Computed properties of Ge4SO7 (R3)

This crystal was derived from PbO2 (Pa-3) by replacing 12.5% of the O by S in an ordered pattern, then replacing Pb by Ge.

The geometry is from PBEsol (GPAW, 800 eV cutoff) under symmetry constraints. Single-point runs followed with the hybrid HSE06 (VASP). Values from the machine-learned potential MACE-MPA-0 follow a separate relaxation.

Computing times, on virtual CPUs of a shared Intel Xeon server
Method | k-points | One run
PBEsol (GPAW) | 6×6×6 | 3.1 min on 2 CPUs
r2SCAN (VASP) | 6×6×6 | not given
HSE06 (VASP) | 6×6×6 | not given
MACE-MPA-0 | n/a | under 1 s on 1 CPU
One run is the wall time to compute the 12-atom cell from scratch, at fixed geometry with those k-points, plus any analysis of its bands, orbitals and charges, which differs between methods. HSE06 (VASP) takes its exact exchange from every second k-point along each axis.

A machine-learned potential finds that this structure, once disturbed, distorts and gains at least 49 meV per atom. The formation energy's elemental references include the S8 molecule.

The crystal is trigonal (R3). Its primitive cell in fractional coordinates:
a, b, c = 4.945, 4.945, 4.945 Å; α, β, γ = 94.93°, 94.93°, 94.93°
S 0.3033 0.3033 0.3033
O 0.6462 0.6462 0.6462
O 0.1519 0.6697 0.8597
O 0.811 0.3758 0.1661
O 0.8597 0.1519 0.6697
O 0.1661 0.811 0.3758
O 0.6697 0.8597 0.1519
O 0.3758 0.1661 0.811
Ge 0.0096 0.0096 0.0096
Ge 0.5171 0.9741 0.5153
Ge 0.5153 0.5171 0.9741
Ge 0.9741 0.5153 0.5171

Band gap (eV): PBEsol gives 0.47, HSE06 gives 1.31
Formation energy (eV/atom): PBEsol gives −1.199, MACE-MPA-0 gives −1.250
Volume per atom (Å³): PBEsol gives 9.96, MACE-MPA-0 gives 10.35
Bulk modulus (GPa): MACE-MPA-0 gives 183

In PBEsol the gap is indirect; the valence edge is mainly O p and S p; the conduction edge is mainly O p and S p.

At 0 K, MACE-MPA-0 finds no imaginary vibration at the zone centre.